Relaxed structures: AuSb2

Hydrostatic pressure was applied to AuSb2. The atoms and the lattice relaxed at each pressure.

AuSb2 (Pa-3), relaxed in PBEsol (VASP):
{"group": "Pa-3", "cell": {"a": 6.671}, "sites": [["Au", "4a", 0, 0, 0], ["Sb", "8c", 0.1251, 0.6251, 0.8749]]}

AuSb2 (Pa-3), relaxed in LDA (SIESTA):
{"group": "Pa-3", "cell": {"a": 6.677}, "sites": [["Au", "4a", 0, 0, 0], ["Sb", "8c", 0.1247, 0.6247, 0.8753]]}

AuSb2 (Pa-3), at 2 GPa, relaxed in PBEsol (VASP):
{"group": "Pa-3", "cell": {"a": 6.623}, "sites": [["Au", "4a", 0, 0, 0], ["Sb", "8c", 0.1255, 0.6255, 0.8745]]}

AuSb2 (Pa-3), at 2 GPa, relaxed in PBE (GPAW):
{"group": "Pa-3", "cell": {"a": 6.723}, "sites": [["Au", "4a", 0, 0, 0], ["Sb", "8c", 0.1241, 0.6241, 0.8759]]}

AuSb2 (Pa-3), at 2 GPa, relaxed in LDA (SIESTA):
{"group": "Pa-3", "cell": {"a": 6.63}, "sites": [["Au", "4a", 0, 0, 0], ["Sb", "8c", 0.125, 0.625, 0.875]]}

AuSb2 (Pa-3), at 4 GPa, relaxed in PBEsol (VASP):
{"group": "Pa-3", "cell": {"a": 6.579}, "sites": [["Au", "4a", 0, 0, 0], ["Sb", "8c", 0.1257, 0.6257, 0.8743]]}

AuSb2 (Pa-3), at 4 GPa, relaxed in PBE (GPAW):
{"group": "Pa-3", "cell": {"a": 6.673}, "sites": [["Au", "4a", 0, 0, 0], ["Sb", "8c", 0.1245, 0.6245, 0.8755]]}

AuSb2 (Pa-3), at 4 GPa, relaxed in LDA (SIESTA):
{"group": "Pa-3", "cell": {"a": 6.589}, "sites": [["Au", "4a", 0, 0, 0], ["Sb", "8c", 0.1252, 0.6252, 0.8748]]}

AuSb2 (Pa-3), at 8 GPa, relaxed in PBEsol (VASP):
{"group": "Pa-3", "cell": {"a": 6.503}, "sites": [["Au", "4a", 0, 0, 0], ["Sb", "8c", 0.1262, 0.6262, 0.8738]]}

AuSb2 (Pa-3), at 8 GPa, relaxed in PBE (GPAW):
{"group": "Pa-3", "cell": {"a": 6.587}, "sites": [["Au", "4a", 0, 0, 0], ["Sb", "8c", 0.125, 0.625, 0.875]]}

AuSb2 (Pa-3), at 8 GPa, relaxed in r2SCAN (VASP):
{"group": "Pa-3", "cell": {"a": 6.555}, "sites": [["Au", "4a", 0, 0, 0], ["Sb", "8c", 0.1249, 0.6249, 0.8751]]}

AuSb2 (Pa-3), at 8 GPa, relaxed in LDA (SIESTA):
{"group": "Pa-3", "cell": {"a": 6.516}, "sites": [["Au", "4a", 0, 0, 0], ["Sb", "8c", 0.1256, 0.6256, 0.8744]]}
